Relaxed structures: MgZnO2

Films of MgZnO2 with (110) faces were cut to different thicknesses. Each has the bulk's composition, and bare surfaces. Indices refer to the conventional cell of the ordered crystal (P4/mmm). On the cubic axes of the simpler crystal in which Mg and Zn aren't told apart, (110) is of the type {100}. The in-plane lattice was held at the bulk's, and all atoms relaxed.

The (110) surface of MgZnO2 (P4/mmm), 10.6 Å film, relaxed in PBEsol (VASP):
20
Lattice="4.2383 0 0 0 4.2481 0 0 0 21.4962" pbc="T T F"
O 0 0 6.443
Mg 2.119 0 6.541
Zn 0 2.124 6.516
O 2.119 2.124 6.513
Zn 0 0 8.598
O 2.119 0 8.633
O 0 2.124 8.626
Mg 2.119 2.124 8.633
O 0 0 10.748
Mg 2.119 0 10.748
Zn 0 2.124 10.748
O 2.119 2.124 10.748
Zn 0 0 12.899
O 2.119 0 12.864
O 0 2.124 12.87
Mg 2.119 2.124 12.864
Mg 2.119 0 14.955
Zn 0 2.124 14.98
O 2.119 2.124 14.983
O 0 0 15.053
